Orthorhombic ReRh2 from first principles

ReRh2 was derived from WRh2 (Cmcm) by replacing W by Re.

Method
We optimised the atoms and lattice with plane-wave r2SCAN in our DFT code, keeping the symmetry. For comparison we relaxed it with the hybrid HSE06 (our DFT code), PBEsol (our DFT code) and the machine-learned potential SevenNet-0.

Computing times, on virtual CPUs of a shared AMD EPYC server
Method | k-points | One run
r2SCAN (our DFT code) | 12×8×12 | 88 s on 1 CPU
r2SCAN (VASP) | 12×8×12 | not given
PBEsol (our DFT code) | 12×8×12 | 61 s on 1 CPU
r2SCAN+rVV10 (our DFT code) | 12×8×12 | 47 s on 1 CPU
mBEEF (VASP) | 12×8×12 | not given
HSE06 (our DFT code) | 10×7×10 | 42 s on 8 CPUs
SevenNet-0 | n/a | under 1 s on 1 CPU
PBEsol+DMFT (w2dynamics) | 14×8×14 | not given
One run is the wall time to compute the 6-atom cell from scratch, at fixed geometry with those k-points, plus any analysis of its bands, orbitals and charges, which differs between methods. DMFT's k-points and times are for primitive cells, which can have fewer atoms, and one run covers its bands and all the iterations of its loop.

HSE06 tends to make a metal's bands too wide and its moments too large, so a GGA is often nearer to measurement. The density of states is a broadened average over interpolated bands, and can be 20% or more from the value at the Fermi level itself.

Properties
Property | r2SCAN | HSE06 | PBEsol | SevenNet-0
Formation energy (eV/atom) | −0.193 | −0.255 | −0.199 | −0.102
Volume per atom (Å³) | 13.88 | 13.64 | 13.71 | 14.40
Bulk modulus (GPa) | n/a | n/a | 344 | n/a
Density of states at E_F (states/eV per atom) | 0.60 | 0.45 | 0.63 | n/a
Shear modulus (GPa) | n/a | n/a | 176 | n/a
Debye temperature from elasticity (K) | n/a | n/a | 462 | n/a
Highest phonon at Γ (cm⁻¹) | 259 | n/a | 264 | 192

It has no band gap in r2SCAN, and the states at the Fermi level are mainly Rh d and Re d. It has none in HSE06 either. Dynamical mean-field theory (PBEsol+DMFT in w2dynamics; U = 4.5 eV and J = 0.67 eV on Rh d) describes the paramagnet at 600 K. Such results depend on U and J. The paramagnet is a Fermi liquid. It has a mass enhancement of 1.1 and no large unscreened d moment.

Experiment
A sample of this composition has been made, with a cell that fits P63/mmc (quoted by Gromilov et al., 2011).

Stability
At 0 K, r2SCAN finds no imaginary vibration at the zone centre, though SevenNet-0 finds almost no stiffness against one strain.

Structure
The crystal is orthorhombic, Cmcm (No. 63), with a = 2.703 Å, b = 14.192 Å, c = 4.341 Å. Its sites are Rh 4c (0, 0.5533, 1/4), 4c (0, 0.2234, 1/4); Re 4c (0, 0.1132, 3/4).